Relaxed structures: BN

Biaxial strain was applied to BN in the (0001) plane. Positive strain is tensile. The atoms and the rest of the lattice relaxed, so that the only stress is the imposed one.

BN (P63/mmc), -0.75% biaxial strain in the (0001) plane, relaxed in rev-vdW-DF2 (VASP):
{"group": "P6_3/mmc", "cell": {"a": 2.491, "c": 6.54}, "sites": [["B", "2b", 0, 0, 0.25], ["N", "2d", "1/3", "2/3", 0.75]]}

BN (P63/mmc), +0.75% biaxial strain in the (0001) plane, relaxed in rev-vdW-DF2 (VASP):
{"group": "P6_3/mmc", "cell": {"a": 2.529, "c": 6.556}, "sites": [["B", "2b", 0, 0, 0.25], ["N", "2d", "1/3", "2/3", 0.75]]}

BN (P63/mmc), +1.5% biaxial strain in the (0001) plane, other dimensions held, relaxed in rev-vdW-DF2 (VASP):
{"group": "P6_3/mmc", "cell": {"a": 2.548, "c": 6.548}, "sites": [["B", "2b", 0, 0, 0.25], ["N", "2d", "1/3", "2/3", 0.75]]}
